Cubic PbCaTiBiO6 from first principles

PbCaTiBiO6 was modelled from BaCaFeBiO6 (F-43m) by replacing Ba by Pb, then replacing Fe by Ti.

How was it computed?
PBEsol: plane-wave DFT (VASP), gave the structure
SevenNet-l3i5: machine-learned potential, relaxed for itself

Computing times, on virtual CPUs of a shared server
Method | k-points | One run
PBEsol (VASP) | 6×6×6 | 1.9 min on 1 CPU
SCAN (VASP) | 6×6×6 | 2.9 min on 1 CPU
SevenNet-l3i5 | n/a | 1.1 s on 1 CPU
One run is the wall time to compute the 10-atom cell from scratch, at fixed geometry with those k-points, plus any analysis of its bands, orbitals and charges, which differs between methods.

A machine-learned potential finds that this structure, once disturbed, distorts and gains at least 161 meV per atom. The density of states is a broadened average over interpolated bands, and can be 20% or more from the value at the Fermi level itself.

What does the calculation predict?
Property | PBEsol | SevenNet-l3i5
Formation energy (eV/atom) | −1.985 | n/a
Volume per atom (Å³) | 13.73 | 14.28
Density of states at E_F (states/eV per atom) | 0.20 | n/a

It has no band gap in PBEsol, and the states at the Fermi level are mainly O p and Bi s.

What is known of its stability?
At 0 K, SevenNet-l3i5 finds it unstable, with imaginary vibration at the zone centre (down to 214i cm⁻¹).

Where are the atoms?
Cubic, F-43m (No. 216), with a = 8.189 Å
O 24f (0, 0, 0.264)
Ca 4d (1/4, 1/4, 3/4)
Ti 4b (0, 0, 1/2)
Pb 4c (1/4, 1/4, 1/4)
Bi 4a (0, 0, 0)